Crystal record: PbS2O8 (C2/m)

This crystal was modelled from PtS2O8 (C2/m) by replacing Pt by Pb. Relaxed with rev-vdW-DF2 (Quantum ESPRESSO) in place of rev-vdW-DF2 (VASP), this cell has proportions that differ by 2%, so its geometry is uncertain.

How was it computed?
r2SCAN+rVV10: meta-GGA DFT (VASP), gave the structure
HSE06: hybrid DFT (VASP), at the r2SCAN+rVV10 geometry
rev-vdW-DF2: plane-wave DFT (VASP), relaxed for itself

Computing times, on virtual CPUs of a shared Intel Xeon server
Method | k-points | One run
r2SCAN+rVV10 (VASP) | 5×5×6 | 4.4 min on 2 CPUs
rev-vdW-DF2 (VASP) | 5×5×6 | 2.7 min on 2 CPUs
r2SCAN (VASP) | 5×5×6 | 6.6 min on 1 CPU
TASK (VASP) | 5×5×6 | 4.7 min on 1 CPU
DD-PBE0 (VASP) | 3×3×3 | 98 s on 12 CPUs
HSE06 (VASP) | 3×3×3 | 2 min on 12 CPUs
HSE06+BSE (VASP) | 5×5×7 | 23 min on 16 CPUs
One run is the wall time to compute the 11-atom cell from scratch, at fixed geometry with those k-points, plus any analysis of its bands, orbitals and charges, which differs between methods. One run of DD-PBE0 (VASP) leaves out the run for its permittivity. The time of a method with +BSE in its name includes its semilocal bands and screening, but not the run whose gap it borrows.

Spin-orbit coupling is left out of the properties listed below, though the crystal holds Pb. The formation energy's elemental references include the S8 molecule. Optical values are for the mean permittivity over polarisations, from direct transitions, broadened by 0.1 eV or more, and lack excitons, local fields and phonons. They have a k-mesh of their own (8×8×10), which can leave them a few per cent off. For HSE06 they come from the transitions of r2SCAN+rVV10, all moved by the difference between the direct gaps, which can jump by a few tenths of an eV where that gap changes its k-point or its bands. The onset of absorption is not the band gap. In tests on known crystals, it was typically 23% too low in PBEsol and 8% too low in r2SCAN, but 9% too high with the hybrid HSE06. In tests on transparent crystals, the index at 589 nm was typically 11% too high in PBEsol and 6% too high in r2SCAN, and 3 or 4% off with the hybrid HSE06.

Where are the atoms?
Monoclinic, C2/m (No. 12), with a = 9.972 Å, b = 6.087 Å, c = 4.871 Å, β = 104.3°
O 4i (0.178, 0, 0.353), 4i (0.654, 0, 0.215), 8j (0.375, 0.306, 0.241)
S 4i (0.200, 0, 0.673)
Pb 2a (0, 0, 0)

What does the calculation predict?
Property | Method and value
Band gap (eV) | r2SCAN+rVV10 gives 1.45, HSE06 gives 2.47, rev-vdW-DF2 gives 0.91
Formation energy (eV/atom) | r2SCAN+rVV10 gives −1.220, rev-vdW-DF2 gives −1.158
Volume per atom (Å³) | r2SCAN+rVV10 gives 13.03, rev-vdW-DF2 gives 13.79
Onset of strong absorption (10 per μm), in eV | r2SCAN+rVV10 gives 2.05, HSE06 gives 2.97, rev-vdW-DF2 gives 1.44
Reflectance at 589 nm (%) | r2SCAN+rVV10 gives 21.7, HSE06 gives 12.3, rev-vdW-DF2 gives 33.7
Refractive index at 589 nm | r2SCAN+rVV10 gives 2.61, HSE06 gives 2.08, rev-vdW-DF2 gives 0.79

In r2SCAN+rVV10 the gap is direct; the valence edge is mainly O p; the conduction edge is mainly O p and Pb s. Local-orbital LDA in the program SIESTA disagrees on the volume per atom, giving 11.69 Å³. The hybrid DD-PBE0 in the program VASP disagrees on the band gap, giving 3.20 eV. Excitons were added by the Bethe-Salpeter equation (HSE06+BSE, in VASP), on r2SCAN bands moved rigidly to the gap of HSE06. In tests, such excitons' binding energies lay 10 to 90% above those of published calculations. The ions are held still. In a polar crystal their screening weakens the real binding, at times severalfold if it is well under 1 eV. HSE06's gap is often 1 to 3 eV too narrow in a wide-gap crystal, and about 1 eV in a thin film, which puts the excitons too low by as much, and an index up to 15% too high. In HSE06+BSE, the lowest direct exciton's binding energy is 1.16 eV and the lowest bright exciton's energy is 1.83 eV. The binding energy counts from the smallest direct gap, and that exciton is dark or weak.